InGaAl4N6 (P3m1)

The starting structure is that of AlN (P6_3mc), with 1/6 of the Al replaced by Ga and 1/6 of the Al replaced by In in one ordered arrangement.

PBE: plane-wave DFT (VASP), gave the structure
SevenNet-0: machine-learned potential, relaxed for itself

Computing times, on virtual CPUs of a shared server
Method | k-points | One run
PBE (VASP) | 9×9×2 | 2.5 min on 1 CPU
SevenNet-0 | n/a | under 1 s on 1 CPU
One run is the wall time to compute the 12-atom cell from scratch, at fixed geometry with those k-points, plus any analysis of its bands, orbitals and charges, which differs between methods.

Property | PBE | SevenNet-0
Band gap (eV) | 1.27 | n/a
Formation energy (eV/atom) | −0.935 | −0.981
Volume per atom (Å³) | 11.66 | 11.69
Bulk modulus (GPa) | n/a | 185
Harmonic-mean electron mass (m_e) | 0.273 | n/a
Harmonic-mean hole mass (m_e) | 0.77 | n/a

In PBE the gap is direct; the valence edge is mainly N p; the conduction edge is mainly N s and N p.

At 0 K, SevenNet-0 finds no imaginary vibration in a supercell of 48 atoms.

The crystal is trigonal, P3m1 (No. 156), with a = 3.209 Å, c = 15.697 Å. Its sites are N 1c (2/3, 1/3, 0.2734), 1b (1/3, 2/3, 0.1166), 1c (2/3, 1/3, 0.6321), 1b (1/3, 2/3, 0.4746), 1c (2/3, 1/3, 0.9582), 1b (1/3, 2/3, 0.8005); Al 1c (2/3, 1/3, 0.1535), 1c (2/3, 1/3, 0.5107), 1c (2/3, 1/3, 0.8370), 1b (1/3, 2/3, 0.9955); Ga 1b (1/3, 2/3, 0.6743); In 1b (1/3, 2/3, 0.3336). Al has 4 N at 1.88 to 1.94 Å; In has 4 N at 2.08 to 2.21 Å; Ga has 4 N at 1.97 to 1.98 Å.